Relaxed structures: K4GaBr5

One point defect at a time was put into K4GaBr5: Br vacancy (5-fold site); Br vacancy (6-fold site). The perfect cell has 30 atoms. Its lattice was held, and the atoms relaxed.

K4GaBr5 (I4), relaxed in HSE06:
{"group": "I4", "cell": {"a": 10.446, "c": 6.642}, "sites": [["Br", "2a", 0, 0, 0.0583], ["Br", "8c", 0.0977, 0.2955, 0.4987], ["Ga", "2a", 0, 0, 0.4879], ["K", "8c", 0.0999, 0.2993, 0.9992]]}

K4GaBr5 (I4), relaxed in PBEsol:
{"group": "I4", "cell": {"a": 10.225, "c": 6.502}, "sites": [["Br", "2a", 0, 0, 0.057], ["Br", "8c", 0.0963, 0.2924, 0.4981], ["Ga", "2a", 0, 0, 0.4951], ["K", "8c", 0.0987, 0.2985, 0.9984]]}

A neutral Br vacancy (5-fold site) in K4GaBr5 (I4), 30-atom cell, spin-polarized, relaxed in HSE06:
{"group": "I4", "cell": {"a": 10.446, "c": 19.925}, "sites": [["Br", "2a", 0, 0, 0.0285], ["Br", "2a", 0, 0, 0.3609], ["Br", "8c", 0.0968, 0.2955, 0.5009], ["Br", "8c", 0.0993, 0.3005, 0.8312], ["Br", "8c", 0.1018, 0.2973, 0.1659], ["Ga", "2a", 0, 0, 0.1663], ["Ga", "2a", 0, 0, 0.4998], ["Ga", "2a", 0, 0, 0.8108], ["K", "8c", 0.0992, 0.2964, 0.9978], ["K", "8c", 0.1007, 0.3033, 0.667], ["K", "8c", 0.102, 0.2993, 0.3337]]}

A neutral Br vacancy (5-fold site) in K4GaBr5 (I4), 30-atom cell, spin-polarized, relaxed in PBEsol:
{"group": "I4", "cell": {"a": 10.225, "c": 19.507}, "sites": [["Br", "2a", 0, 0, 0.028], ["Br", "2a", 0, 0, 0.3598], ["Br", "8c", 0.0952, 0.2924, 0.5002], ["Br", "8c", 0.0969, 0.2946, 0.8312], ["Br", "8c", 0.098, 0.2944, 0.1659], ["Ga", "2a", 0, 0, 0.1692], ["Ga", "2a", 0, 0, 0.5027], ["Ga", "2a", 0, 0, 0.8138], ["K", "8c", 0.0979, 0.2957, 0.998], ["K", "8c", 0.0989, 0.2986, 0.6663], ["K", "8c", 0.0993, 0.2981, 0.3331]]}

A neutral Br vacancy (5-fold site) in K4GaBr5 (I4), 30-atom cell, spin-polarized, relaxed in r2SCAN:
{"group": "I4", "cell": {"a": 10.351, "c": 19.745}, "sites": [["Br", "2a", 0, 0, 0.0313], ["Br", "2a", 0, 0, 0.3664], ["Br", "8c", 0.097, 0.296, 0.5001], ["Br", "8c", 0.099, 0.3003, 0.8308], ["Br", "8c", 0.1003, 0.2976, 0.1654], ["Ga", "2a", 0, 0, 0.1684], ["Ga", "2a", 0, 0, 0.5042], ["Ga", "2a", 0, 0, 0.8097], ["K", "8c", 0.0988, 0.2961, 0.9974], ["K", "8c", 0.1, 0.3004, 0.6663], ["K", "8c", 0.1012, 0.2981, 0.3331]]}

A neutral Br vacancy (6-fold site) in K4GaBr5 (I4), 30-atom cell, spin-polarized, relaxed in HSE06:
29
Lattice="0 10.4456 0 10.4456 0 0 -5.2228 5.2228 -9.9626" pbc="T T T"
Br -3.081 9.39 -9.956
Br 0.976 7.354 -9.926
K 4.174 8.337 -9.945
Ga -0.01 10.402 -9.909
Br 3.067 11.452 -9.946
Br -1.073 13.551 -9.95
K 2.081 14.615 -9.904
Br -0.013 10.33 -7.036
Br 1.785 4.151 -6.643
K 1.261 7.312 -6.633
Br 4.268 8.43 -6.632
K -3.138 9.443 -6.631
K 3.093 11.583 -6.633
Br 6.23 12.551 -6.642
K -1.145 13.435 -6.632
Ga 5.753 5.437 -6.548
Br 5.264 5.248 -3.661
K 2.11 4.183 -3.377
K 6.246 2.108 -3.325
Br -1.047 3.096 -3.301
K 8.331 6.255 -3.257
Br 0.988 7.35 -3.347
K 4.184 8.345 -3.318
Br 7.375 9.421 -3.306
Br 3.09 11.468 -3.313
Ga -0.023 10.454 -3.25
Br -0.012 10.441 -0.419
K 3.093 1.02 -0.051
K 1.014 7.305 0.001

A neutral Br vacancy (6-fold site) in K4GaBr5 (I4), 30-atom cell, spin-polarized, relaxed in PBEsol:
29
Lattice="0 10.2248 0 10.2248 0 0 -5.1124 5.1124 -9.7533" pbc="T T T"
K -2.094 6.099 -9.74
Br 0.948 7.224 -9.72
K 4.094 8.149 -9.735
Br -2.996 9.214 -9.743
Ga -0.008 10.208 -9.742
Br 2.967 11.191 -9.74
K -4.132 12.269 -9.748
Br -1.023 13.212 -9.736
K 2.05 14.318 -9.696
Br 0 10.155 -6.887
Br 1.83 4.08 -6.488
Ga 5.564 5.279 -6.469
K 1.194 7.178 -6.488
Br 4.199 8.19 -6.486
K -3.048 9.252 -6.489
K 3.022 11.309 -6.484
Br 6.077 12.339 -6.494
K -1.099 13.193 -6.488
Br 5.138 5.124 -3.635
K 2.062 4.101 -3.282
Br 0.961 7.229 -3.261
K 6.1 2.059 -3.238
Br -1.012 2.997 -3.23
K 8.151 6.114 -3.215
K 4.105 8.159 -3.238
Br 7.234 9.23 -3.233
Ga -0.007 10.236 -3.232
Br 2.98 11.202 -3.221
Br -0.01 10.215 -0.406

A neutral Br vacancy (6-fold site) in K4GaBr5 (I4), 30-atom cell, spin-polarized, relaxed in r2SCAN:
29
Lattice="0 10.3506 0 10.3506 0 0 -5.1753 5.1753 -9.8726" pbc="T T T"
K -2.128 6.18 -9.869
Ga -0.006 10.323 -9.857
K -4.183 12.41 -9.853
Br 0.964 7.274 -9.827
K 4.127 8.249 -9.832
Br -3.078 9.301 -9.848
Br 3.027 11.341 -9.846
Br -1.064 13.419 -9.837
K 2.064 14.482 -9.807
Br -0.005 10.263 -7.062
Br 1.814 4.118 -6.562
K 1.226 7.253 -6.559
Br 4.218 8.361 -6.551
K -3.096 9.344 -6.551
K 3.065 11.47 -6.552
Br 6.179 12.425 -6.563
Ga 5.774 5.397 -6.547
K -1.124 13.335 -6.545
Br 5.212 5.194 -3.772
K 6.182 2.086 -3.275
K 2.095 4.148 -3.318
Br 0.982 7.279 -3.295
K 4.14 8.262 -3.269
Br 7.285 9.329 -3.259
Ga -0.009 10.375 -3.267
Br -1.039 3.076 -3.249
K 8.246 6.198 -3.235
Br 3.054 11.361 -3.248
Br -0.021 10.337 -0.504
